Monoclinic In2Ga2N2AsSb from first principles

This crystal was derived from In4P2AsSb (I-4; itself made from InP by substitution) by making a 1 + 1 superlattice of In and Ga (001) planes, then replacing P by N.

r2SCAN: meta-GGA DFT (VASP), gave the structure
PBEsol: plane-wave DFT (VASP), relaxed for itself
mTASK: meta-GGA DFT (VASP), at the r2SCAN geometry

Computing times, on virtual CPUs of a shared Intel Xeon server
Method | k-points | One run
r2SCAN (VASP) | 6×6×6 | 3.2 min on 8 CPUs
PBEsol (VASP) | 6×6×6 | 2.6 min on 2 CPUs
mTASK (VASP) | 6×6×6 | 28 min on 2 CPUs
r2SCAN+rVV10 (VASP) | 6×6×6 | 8.5 min on 2 CPUs
HSE06 (VASP) | 6×6×6 | 55 min on 16 CPUs
One run is the wall time to compute the 8-atom cell from scratch, at fixed geometry with those k-points, plus any analysis of its bands, orbitals and charges, which differs between methods. HSE06 (VASP) takes its exact exchange from every second k-point along each axis.

Spin-orbit coupling is left out of the properties listed below, though the crystal holds Sb. mTASK is a more strongly nonlocal form of the meta-GGA TASK, made for the gaps of low-dimensional materials. The density of states is a broadened average over interpolated bands, and can be 20% or more from the value at the Fermi level itself.

The crystal is monoclinic (C2). Its primitive cell in extended XYZ format, in Å:
8
Lattice="5.314 -0.0182 0 -0.0178 5.5633 0 2.6481 2.7726 5.3307" pbc="T T T"
N 5.305 2.763 2.86
N 2.648 2.773 5.165
As 5.296 5.545 5.224
Ga 4.014 3.693 4.03
Ga 6.578 7.397 4.03
In 0.876 4.118 1.282
In 4.42 1.427 1.282
Sb 2.639 5.554 2.78

Property | r2SCAN | PBEsol | mTASK
Band gap (eV) | 0.00 | 0.00 | 0.13
Formation energy (eV/atom) | −0.127 | −0.050 | n/a
Volume per atom (Å³) | 19.70 | 19.46 | n/a
Density of states at E_F (states/eV per atom) | 0.06 | 0.08 | n/a

It has no band gap in r2SCAN.